Computed properties of CaNi2O5 (Pmmn)

The starting structure is a calculated one from the Alexandria database (agm005284788).

r2SCAN: meta-GGA DFT (our DFT code), gave the structure
PBEsol: plane-wave DFT (our DFT code), relaxed for itself
PET-OMat-S: machine-learned potential, relaxed for itself
N12: plane-wave DFT (VASP), at the r2SCAN geometry

Computing times, on virtual CPUs of a shared AMD EPYC server
Method | k-points | One run
r2SCAN (our DFT code) | 8×3×6 | 70 s on 4 CPUs
r2SCAN (VASP) | 8×3×6 | not given
PBEsol (our DFT code) | 8×3×6 | 55 s on 2 CPUs
N12 (VASP) | 8×3×6 | not given
r2SCAN+rVV10 (our DFT code) | 8×3×6 | 35 s on 2 CPUs
HSE06 (our DFT code) | 8×3×6 | 69 s on 12 CPUs
PET-OMat-S | n/a | under 1 s on 1 CPU
PBEsol+DMFT (w2dynamics) | 10×6×4 | not given
One run is the wall time to compute the 16-atom cell from scratch, at fixed geometry with those k-points, plus any analysis of its bands, orbitals and charges, which differs between methods. DMFT's k-points and times are for primitive cells, which can have fewer atoms, and one run covers its bands and all the iterations of its loop.

r2SCAN tends to overstate a metal's moments. r2SCAN often misses the gap of magnetic compounds like this one. N12 is a nonseparable gradient functional of the Minnesota family, fitted to molecules and solids. The density of states is a broadened average over interpolated bands, and can be 20% or more from the value at the Fermi level itself. Bulk CaNi2O5 was computed with parallel spins. At its relaxed geometry under PBEsol, the lower of two antiparallel starts ends within 15 meV per magnetic atom, so the true order is left open. That test may not hold for r2SCAN, which finds much larger moments.

Property | Method and value
Formation energy (eV/atom) | r2SCAN gives −1.388
Spin moment per atom (μB) | r2SCAN gives 0.26, PBEsol gives 0.19, N12 gives 0.22
Volume per atom (Å³) | r2SCAN gives 12.79, PET-OMat-S gives 13.58
Bulk modulus (GPa) | PET-OMat-S gives 68
Density of states within 0.4 eV of E_F (states/eV per atom) | r2SCAN gives 0.24, PBEsol gives 0.54, N12 gives 0.45

It has no band gap in r2SCAN, and the states at the Fermi level are mainly O p and Ni d. Dynamical mean-field theory (PBEsol+DMFT in w2dynamics; U = 8.9 eV and J = 0.93 eV on Ni d; a static U of 8 eV on O p) describes the paramagnet at 600 K. Such results depend on U and J, and some true Mott insulators stay metals. The paramagnet is a metal whose quasiparticles are damped, so its mass enhancement is rough. It has a mass enhancement of 3.5 and unscreened d moments of up to 1.0 μB.

At 0 K, PBEsol finds no imaginary vibration at the zone centre.

The crystal is orthorhombic, Pmmn (No. 59, origin choice 1), with a = 3.634 Å, b = 10.401 Å, c = 5.413 Å. Its sites are O 2b (0, 1/2, 0.316), 4e (0, 0.1809, 0.598), 4e (0, 0.4291, 0.808); Ca 2a (0, 0, 0.942); Ni 4e (0, 0.3501, 0.483).